Relaxed structures: MgCd3Te4

In MgCd3Te4, one Te atom in 24 (site 3 of 4) was replaced by As or Sb. All runs used one cell of 48 atoms, in which the atoms and the lattice relaxed.

MgCd3Te4 (Cm), relaxed in r2SCAN:
{"group": "Cm", "cell": {"a": 17.106, "b": 4.621, "c": 7.99, "beta": 117.83}, "sites": [["Cd", "2a", 0.2501, 0, 0.5823], ["Cd", "2a", 0.2511, 0.5, 0.0853], ["Cd", "2a", 0.4996, 0.5, 0.6659], ["Mg", "2a", 0.4994, 0, 0.1669], ["Te", "2a", 0.1851, 0.5, 0.3517], ["Te", "2a", 0.1875, 0, 0.8546], ["Te", "2a", 0.4378, 0, 0.7744], ["Te", "2a", 0.4392, 0.5, 0.2689]]}

MgCd3Te4 (Cm), relaxed in r2SCAN+D3(BJ)-ATM:
{"group": "Cm", "cell": {"a": 17.028, "b": 4.598, "c": 7.948, "beta": 117.81}, "sites": [["Cd", "2a", 0.2502, 0, 0.5823], ["Cd", "2a", 0.2513, 0.5, 0.0854], ["Cd", "2a", 0.4997, 0.5, 0.666], ["Mg", "2a", 0.4994, 0, 0.167], ["Te", "2a", 0.185, 0.5, 0.3515], ["Te", "2a", 0.1875, 0, 0.8545], ["Te", "2a", 0.4378, 0, 0.7746], ["Te", "2a", 0.4392, 0.5, 0.2688]]}

As substituting for Te (site 3 of 4) in MgCd3Te4 (Cm), 1 in 24, relaxed in r2SCAN:
48
Lattice="4.8122 -6.8912 7.0526 -4.8122 -6.8912 -7.0526 12.2562 6.8912 -7.0604" pbc="T T T"
Cd 6.22 0.011 -11.762
Te 10.417 0.031 -9.557
Te 5.754 -4.594 -8.954
Te 5.769 -0.006 -8.959
Mg 4.333 -2.294 -8.228
Cd 8.278 -4.594 -7.655
Cd 8.304 0.002 -7.676
Te 8.507 -6.897 -6.02
As -0.026 -4.594 -6.018
Te 8.507 -2.291 -6.02
Te 8.514 2.297 -6.026
Te 3.917 -6.863 -5.46
Te 12.514 -4.594 -5.46
Te 3.917 -2.325 -5.46
Te 12.491 -0.001 -5.47
Te 12.491 4.595 -5.47
Cd 2.273 -4.594 -4.805
Cd 2.477 -9.183 -4.689
Cd 11.033 -2.308 -4.709
Cd 2.477 -0.005 -4.689
Cd 11.026 2.297 -4.7
Cd -1.935 -4.594 -4.263
Cd -2.078 -9.174 -4.108
Cd 6.4 -6.897 -4.109
Cd 6.4 -2.291 -4.109
Cd 6.438 2.297 -4.092
Te 6.649 -9.186 -2.456
Te 6.688 -4.594 -2.478
Te 15.229 -2.328 -2.504
Te 6.649 -0.003 -2.456
Te 15.209 2.297 -2.486
Te 2.066 -9.194 -1.886
Te 2.051 -4.594 -1.937
Te 10.581 -2.291 -1.906
Te 2.066 0.006 -1.886
Mg 0.63 -11.485 -1.174
Mg 0.644 -6.89 -1.183
Mg 9.176 -4.594 -1.179
Mg 0.644 -2.298 -1.183
Mg 9.145 -0.003 -1.175
Cd 4.551 -4.594 -0.613
Cd 13.116 -2.299 -0.624
Cd 4.569 -9.385 -0.49
Cd 4.569 0.197 -0.49
Te 4.795 -6.922 1.003
Te 4.795 -2.266 1.003
Te 8.76 -4.594 1.589
Cd 2.734 -6.905 2.945

As substituting for Te (site 3 of 4) in MgCd3Te4 (Cm), 1 in 24, relaxed in PBEsol:
48
Lattice="4.7678 -6.8294 6.989 -4.7678 -6.8294 -6.989 12.1435 6.8294 -6.997" pbc="T T T"
Cd 6.16 0.01 -11.657
Te 10.31 0.033 -9.479
Te 5.716 -4.553 -8.877
Te 5.733 -0.007 -8.882
Mg 4.292 -2.273 -8.152
Cd 8.209 -4.553 -7.584
Cd 8.234 0.001 -7.602
Te 8.429 -6.834 -5.964
As -0.028 -4.553 -5.963
Te 8.429 -2.272 -5.964
Te 8.435 2.276 -5.97
Te 3.875 -6.799 -5.398
Te 12.394 -4.553 -5.401
Te 3.875 -2.307 -5.398
Te 12.372 -0.001 -5.41
Te 12.372 4.554 -5.41
Cd 2.253 -4.553 -4.759
Cd 2.449 -9.1 -4.651
Cd 10.928 -2.287 -4.668
Cd 2.449 -0.006 -4.651
Cd 10.922 2.276 -4.659
Cd -1.926 -4.553 -4.223
Cd -2.06 -9.091 -4.072
Cd 6.341 -6.835 -4.074
Cd 6.341 -2.271 -4.074
Cd 6.377 2.276 -4.056
Te 6.618 -4.553 -2.462
Te 15.078 -2.31 -2.49
Te 15.061 2.276 -2.472
Te 6.576 -9.102 -2.441
Te 6.576 -0.004 -2.441
Te 2.064 -9.11 -1.876
Te 2.05 -4.553 -1.927
Te 10.501 -2.27 -1.893
Te 2.064 0.004 -1.876
Mg 0.626 -11.382 -1.164
Mg 0.637 -6.827 -1.173
Mg 9.095 -4.553 -1.167
Mg 0.637 -2.279 -1.173
Mg 9.06 -0.004 -1.163
Cd 4.516 -4.553 -0.601
Cd 13.002 -2.278 -0.613
Cd 4.531 -9.296 -0.487
Cd 4.531 0.19 -0.487
Te 4.748 -6.863 0.992
Te 4.748 -2.243 0.992
Te 8.674 -4.553 1.587
Cd 2.708 -6.844 2.917

Sb substituting for Te (site 3 of 4) in MgCd3Te4 (Cm), 1 in 24, relaxed in r2SCAN:
48
Lattice="4.8361 -6.8962 7.0836 -4.8361 -6.8962 -7.0836 12.3035 6.8962 -7.0821" pbc="T T T"
Cd 6.23 0.001 -11.8
Te 10.428 0.011 -9.553
Te 5.788 -4.597 -8.992
Te 5.784 -0.003 -8.991
Mg 4.361 -2.301 -8.255
Cd 8.319 -4.597 -7.696
Cd 8.306 -0.003 -7.679
Te 8.549 -6.891 -6.043
Sb -0.023 -4.597 -6.028
Te 8.549 -2.304 -6.043
Te 8.549 2.299 -6.039
Te 3.979 -6.885 -5.478
Te 12.524 -4.597 -5.485
Te 3.979 -2.31 -5.478
Te 12.541 -0.002 -5.485
Te 12.541 4.599 -5.485
Cd 2.492 -9.182 -4.73
Cd 2.42 -4.597 -4.747
Cd 11.066 -2.299 -4.716
Cd 2.492 -0.013 -4.73
Cd 11.07 2.299 -4.715
Cd -2.071 -4.597 -4.178
Cd -2.102 -9.178 -4.121
Cd 6.461 -6.89 -4.123
Cd 6.461 -2.305 -4.123
Cd 6.46 2.299 -4.118
Te 6.709 -9.188 -2.485
Te 6.711 -4.597 -2.467
Te 15.264 -2.31 -2.469
Te 6.709 -0.007 -2.485
Te 15.279 2.299 -2.494
Te 2.037 -9.186 -1.93
Te 2.073 -4.597 -1.902
Te 10.62 -2.295 -1.908
Te 2.037 -0.009 -1.93
Mg 0.63 -11.494 -1.18
Mg 0.626 -6.884 -1.184
Mg 9.207 -4.597 -1.176
Mg 0.626 -2.311 -1.184
Mg 9.198 0.002 -1.171
Cd 4.562 -9.281 -0.613
Cd 4.578 -4.597 -0.589
Cd 13.142 -2.296 -0.595
Cd 4.562 0.086 -0.613
Te 4.814 -6.926 1.024
Te 4.814 -2.269 1.024
Te 8.799 -4.597 1.6
Cd 2.735 -6.913 2.962

Sb substituting for Te (site 3 of 4) in MgCd3Te4 (Cm), 1 in 24, relaxed in PBEsol:
48
Lattice="4.7841 -6.8439 7.0124 -4.7841 -6.8439 -7.0124 12.1826 6.8439 -7.0188" pbc="T T T"
Cd 6.17 -0.001 -11.689
Te 10.315 0.012 -9.475
Te 5.747 -4.563 -8.912
Te 5.744 -0.005 -8.911
Mg 4.32 -2.284 -8.177
Cd 8.248 -4.563 -7.625
Cd 8.233 -0.004 -7.602
Te 8.464 -6.837 -5.989
Sb -0.028 -4.563 -5.975
Te 8.464 -2.289 -5.989
Te 8.461 2.281 -5.985
Te 3.931 -6.831 -5.414
Te 12.394 -4.563 -5.423
Te 3.931 -2.294 -5.414
Te 12.411 -0.001 -5.426
Te 12.411 4.564 -5.426
Cd 2.398 -4.563 -4.703
Cd 10.954 -2.281 -4.677
Cd 2.464 -0.012 -4.689
Cd 10.957 2.281 -4.677
Cd -2.077 -9.109 -4.08
Cd 6.397 -6.838 -4.088
Cd -2.052 -4.563 -4.134
Cd 6.397 -2.287 -4.088
Cd 6.394 2.281 -4.078
Te 6.629 -9.116 -2.473
Te 6.635 -4.563 -2.456
Te 15.099 -2.293 -2.462
Te 6.629 -0.009 -2.473
Te 15.122 2.281 -2.485
Te 2.034 -9.113 -1.917
Te 2.068 -4.563 -1.893
Te 10.528 -2.276 -1.898
Te 2.034 -0.012 -1.917
Mg 0.636 -11.406 -1.165
Mg 0.621 -6.831 -1.174
Mg 9.119 -4.563 -1.168
Mg 0.621 -2.295 -1.174
Mg 9.104 0.003 -1.164
Cd 4.525 -9.203 -0.596
Cd 4.54 -4.563 -0.579
Cd 13.017 -2.277 -0.59
Cd 4.525 0.078 -0.596
Te 4.761 -6.869 1.009
Te 4.761 -2.256 1.009
Te 8.702 -4.563 1.592
Cd 7.248 -2.269 2.324
Cd 2.707 -6.86 2.932

Sb substituting for Te (site 3 of 4) in MgCd3Te4 (Cm), 1 in 24, relaxed in r2SCAN+D3(BJ)-ATM:
48
Lattice="4.8231 -6.8476 7.0561 -4.8231 -6.8476 -7.0561 12.2507 6.8476 -7.0414" pbc="T T T"
Cd 6.195 -0.001 -11.743
Te 10.38 0.013 -9.498
Te 5.761 -4.565 -8.949
Te 5.755 -0.004 -8.948
Mg 4.338 -2.287 -8.212
Cd 8.28 -4.565 -7.658
Cd 8.263 -0.003 -7.639
Te 8.514 -6.842 -6.006
Sb -0.023 -4.565 -5.994
Te 8.514 -2.288 -6.006
Te 8.513 2.283 -6.002
Te 3.968 -6.834 -5.45
Te 12.474 -4.565 -5.454
Te 3.968 -2.296 -5.45
Te 12.494 -0.002 -5.454
Te 12.494 4.567 -5.454
Cd 2.478 -9.113 -4.711
Cd 2.407 -4.565 -4.722
Cd 11.018 -2.282 -4.687
Cd 2.478 -0.017 -4.711
Cd 11.023 2.283 -4.687
Cd -2.073 -4.565 -4.162
Cd -2.098 -9.111 -4.106
Cd 6.434 -6.841 -4.098
Cd 6.434 -2.289 -4.098
Cd 6.43 2.283 -4.096
Te 6.686 -9.125 -2.462
Te 6.686 -0.005 -2.462
Te 15.221 2.283 -2.47
Te 6.686 -4.565 -2.442
Te 15.203 -2.296 -2.442
Te 2.023 -9.12 -1.925
Te 2.069 -4.565 -1.89
Te 10.578 -2.278 -1.892
Te 2.023 -0.01 -1.925
Mg 0.623 -11.413 -1.175
Mg 0.619 -6.832 -1.18
Mg 9.171 -4.565 -1.162
Mg 0.619 -2.298 -1.18
Mg 9.161 0.004 -1.156
Cd 4.534 -9.221 -0.621
Cd 4.558 -4.565 -0.579
Cd 13.086 -2.28 -0.583
Cd 4.534 0.091 -0.621
Te 4.797 -6.887 1.024
Te 4.797 -2.243 1.024
Te 8.769 -4.565 1.599
Cd 2.725 -6.867 2.95
